Relaxed structures: Cs2Sn2Cl3Br3

A uniaxial stress strained Cs2Sn2Cl3Br3 along [100]. Positive strain is tensile. The atoms and the rest of the lattice relaxed, so that the only stress is the imposed one.

Cs2Sn2Cl3Br3 (P4mm), -0.8% uniaxial strain along [100], relaxed in PBE (VASP):
{"group": "Pmm2", "cell": {"a": 5.719, "b": 5.773, "c": 11.549}, "sites": [["Br", "1b", 0, 0.5, 0.749], ["Br", "1c", 0.5, 0, 0.748], ["Br", "1d", 0.5, 0.5, 0.4914], ["Cl", "1b", 0, 0.5, 0.2312], ["Cl", "1c", 0.5, 0, 0.2314], ["Cl", "1d", 0.5, 0.5, 0.9952], ["Cs", "1a", 0, 0, 0.4785], ["Cs", "1a", 0, 0, 0.9996], ["Sn", "1d", 0.5, 0.5, 0.2304], ["Sn", "1d", 0.5, 0.5, 0.7456]]}

Cs2Sn2Cl3Br3 (P4mm), +0.8% uniaxial strain along [100], relaxed in PBE (VASP):
{"group": "Pmm2", "cell": {"a": 5.757, "b": 5.811, "c": 11.521}, "sites": [["Br", "1b", 0, 0.5, 0.2511], ["Br", "1c", 0.5, 0, 0.2521], ["Br", "1d", 0.5, 0.5, 0.5084], ["Cl", "1b", 0, 0.5, 0.7688], ["Cl", "1c", 0.5, 0, 0.7686], ["Cl", "1d", 0.5, 0.5, 0.0047], ["Cs", "1a", 0, 0, 0.0004], ["Cs", "1a", 0, 0, 0.5216], ["Sn", "1d", 0.5, 0.5, 0.2545], ["Sn", "1d", 0.5, 0.5, 0.7697]]}

Cs2Sn2Cl3Br3 (P4mm), +1.6% uniaxial strain along [100], relaxed in PBE (VASP):
{"group": "Pmm2", "cell": {"a": 5.751, "b": 5.857, "c": 11.509}, "sites": [["Br", "1b", 0, 0.5, 0.2508], ["Br", "1c", 0.5, 0, 0.2525], ["Br", "1d", 0.5, 0.5, 0.5083], ["Cl", "1b", 0, 0.5, 0.769], ["Cl", "1c", 0.5, 0, 0.7686], ["Cl", "1d", 0.5, 0.5, 0.0046], ["Cs", "1a", 0, 0, 0.0003], ["Cs", "1a", 0, 0, 0.5215], ["Sn", "1d", 0.5, 0.5, 0.2546], ["Sn", "1d", 0.5, 0.5, 0.7698]]}

Cs2Sn2Cl3Br3 (P4mm), +1.6% uniaxial strain along [100], other dimensions held, relaxed in PBE (VASP):
{"group": "Pmm2", "cell": {"a": 5.765, "b": 5.857, "c": 11.529}, "sites": [["Br", "1b", 0, 0.5, 0.2511], ["Br", "1c", 0.5, 0, 0.2523], ["Br", "1d", 0.5, 0.5, 0.5075], ["Cl", "1b", 0, 0.5, 0.7696], ["Cl", "1c", 0.5, 0, 0.769], ["Cl", "1d", 0.5, 0.5, 0.0036], ["Cs", "1a", 0, 0, 0.5211], ["Cs", "1a", 0, 0, 0.9999], ["Sn", "1d", 0.5, 0.5, 0.2553], ["Sn", "1d", 0.5, 0.5, 0.7705]]}
